Relaxed structures: SrIr3Ga2

Shear strain was applied to SrIr3Ga2 between [1-100] and [11-20]. The strain is the decrease of the right angle between them, in hundredths of a radian. Indices refer to the conventional cell of the ordered crystal (P6/mmm). Only the atoms relaxed in the strained cells.

SrIr3Ga2 (P6/mmm), relaxed in SG4 (VASP):
{"group": "P6/mmm", "cell": {"a": 5.55, "c": 3.926}, "sites": [["Ga", "2c", "1/3", "2/3", 0], ["Ir", "3g", 0, 0.5, 0.5], ["Sr", "1a", 0, 0, 0]]}

SrIr3Ga2 (P6/mmm), +1.12% shear strain between [1-100] and [11-20], relaxed in r2SCAN (VASP):
{"group": "P2/m", "cell": {"a": 5.584, "b": 3.906, "c": 5.612, "beta": 119.52}, "sites": [["Ga", "2m", 0.3333, 0, 0.667], ["Ir", "1e", 0.5, 0.5, 0], ["Ir", "1f", 0, 0.5, 0.5], ["Ir", "1h", 0.5, 0.5, 0.5], ["Sr", "1a", 0, 0, 0]]}

SrIr3Ga2 (P6/mmm), +1.12% shear strain between [1-100] and [11-20], relaxed in PBEsol (VASP):
{"group": "P2/m", "cell": {"a": 5.532, "b": 3.919, "c": 5.559, "beta": 119.52}, "sites": [["Ga", "2m", 0.3334, 0, 0.6671], ["Ir", "1e", 0.5, 0.5, 0], ["Ir", "1f", 0, 0.5, 0.5], ["Ir", "1h", 0.5, 0.5, 0.5], ["Sr", "1a", 0, 0, 0]]}

SrIr3Ga2 (P6/mmm), +1.12% shear strain between [1-100] and [11-20], relaxed in SG4 (VASP):
{"group": "P2/m", "cell": {"a": 5.524, "b": 3.925, "c": 5.551, "beta": 119.52}, "sites": [["Ga", "2m", 0.3334, 0, 0.6671], ["Ir", "1e", 0.5, 0.5, 0], ["Ir", "1f", 0, 0.5, 0.5], ["Ir", "1h", 0.5, 0.5, 0.5], ["Sr", "1a", 0, 0, 0]]}

SrIr3Ga2 (P6/mmm), +2.25% shear strain between [1-100] and [11-20], relaxed in r2SCAN (VASP):
{"group": "P2/m", "cell": {"a": 5.557, "b": 3.906, "c": 5.612, "beta": 119.03}, "sites": [["Ga", "2m", 0.3334, 0, 0.6675], ["Ir", "1e", 0.5, 0.5, 0], ["Ir", "1f", 0, 0.5, 0.5], ["Ir", "1h", 0.5, 0.5, 0.5], ["Sr", "1a", 0, 0, 0]]}

SrIr3Ga2 (P6/mmm), +2.25% shear strain between [1-100] and [11-20], relaxed in PBEsol (VASP):
{"group": "P2/m", "cell": {"a": 5.505, "b": 3.919, "c": 5.559, "beta": 119.03}, "sites": [["Ga", "2m", 0.3334, 0, 0.6676], ["Ir", "1e", 0.5, 0.5, 0], ["Ir", "1f", 0, 0.5, 0.5], ["Ir", "1h", 0.5, 0.5, 0.5], ["Sr", "1a", 0, 0, 0]]}

SrIr3Ga2 (P6/mmm), +2.25% shear strain between [1-100] and [11-20], relaxed in SG4 (VASP):
{"group": "P2/m", "cell": {"a": 5.497, "b": 3.925, "c": 5.551, "beta": 119.03}, "sites": [["Ga", "2m", 0.3334, 0, 0.6676], ["Ir", "1e", 0.5, 0.5, 0], ["Ir", "1f", 0, 0.5, 0.5], ["Ir", "1h", 0.5, 0.5, 0.5], ["Sr", "1a", 0, 0, 0]]}

SrIr3Ga2 (P6/mmm), +3.38% shear strain between [1-100] and [11-20], relaxed in r2SCAN (VASP):
{"group": "P2/m", "cell": {"a": 5.53, "b": 3.906, "c": 5.612, "beta": 118.54}, "sites": [["Ga", "2m", 0.3334, 0, 0.6679], ["Ir", "1e", 0.5, 0.5, 0], ["Ir", "1f", 0, 0.5, 0.5], ["Ir", "1h", 0.5, 0.5, 0.5], ["Sr", "1a", 0, 0, 0]]}

SrIr3Ga2 (P6/mmm), +3.38% shear strain between [1-100] and [11-20], relaxed in PBEsol (VASP):
{"group": "P2/m", "cell": {"a": 5.477, "b": 3.919, "c": 5.559, "beta": 118.54}, "sites": [["Ga", "2m", 0.3335, 0, 0.6681], ["Ir", "1e", 0.5, 0.5, 0], ["Ir", "1f", 0, 0.5, 0.5], ["Ir", "1h", 0.5, 0.5, 0.5], ["Sr", "1a", 0, 0, 0]]}

SrIr3Ga2 (P6/mmm), +3.38% shear strain between [1-100] and [11-20], relaxed in SG4 (VASP):
{"group": "P2/m", "cell": {"a": 5.47, "b": 3.925, "c": 5.552, "beta": 118.54}, "sites": [["Ga", "2m", 0.3334, 0, 0.668], ["Ir", "1e", 0.5, 0.5, 0], ["Ir", "1f", 0, 0.5, 0.5], ["Ir", "1h", 0.5, 0.5, 0.5], ["Sr", "1a", 0, 0, 0]]}
